Monoclinic Y6InBN8 from first principles

Y6InBN8 was derived from Y6ScGaN8 (C2/m; itself made from Y3ScN4 by substitution) by replacing Sc by In, then replacing Ga by B.

Method
VASP relaxed the cell in LDA, with PBE PAW potentials (B, N, Y_sv, In_d), a 520 eV cutoff, Gaussian smearing of 0.02 eV. A copy was also relaxed with the machine-learned potential PET-MAD-S 1.6.

Computing times, on virtual CPUs of a shared server
Method | k-points | One run
LDA (VASP) | 7×4×7 | 3 min on 6 CPUs
PET-MAD-S 1.6 | n/a | under 1 s on 1 CPU
One run is the wall time to compute the 16-atom cell from scratch, at fixed geometry with those k-points, plus any analysis of its bands, orbitals and charges, which differs between methods.

An atom moved by 1.3 Å as the cell relaxed, so its bonds may not be those that it was built with. The cell's proportions changed by 28% as it relaxed. In LDA, the conduction edge lies off the points of symmetry and was only roughly located, which at times puts the electron mass 10% or more off.

Structure
The crystal is monoclinic, C2/m (No. 12), with a = 22.363 Å, b = 3.491 Å, c = 5.919 Å, β = 99.0°. Its sites are N 4i (0.4179, 0, 0.351), 4i (0.8143, 0, 0.114), 4i (0.0552, 0, 0.133), 4i (0.3107, 0, 0.629); In 2d (0, 1/2, 1/2); B 2a (0, 0, 0); Y 4i (0.6208, 0, 0.013), 4i (0.2490, 0, 0.245), 4i (0.1277, 0, 0.514). Y has 6 N at 2.19 to 2.56 Å.

Properties
Property | Method and value
Band gap (eV) | LDA gives 0.50
Formation energy (eV/atom) | LDA gives −1.597, PET-MAD-S 1.6 gives −1.535
Volume per atom (Å³) | LDA gives 14.26, PET-MAD-S 1.6 gives 15.19
Bulk modulus (GPa) | PET-MAD-S 1.6 gives 108
Harmonic-mean electron mass (m_e) | LDA gives 0.272
Harmonic-mean hole mass (m_e) | LDA gives 0.51

In LDA the gap is indirect; the valence edge is mainly N p; the conduction edge is mainly Y d.

Stability
At 0 K, PET-MAD-S 1.6 finds no imaginary vibration in a supercell of 64 atoms.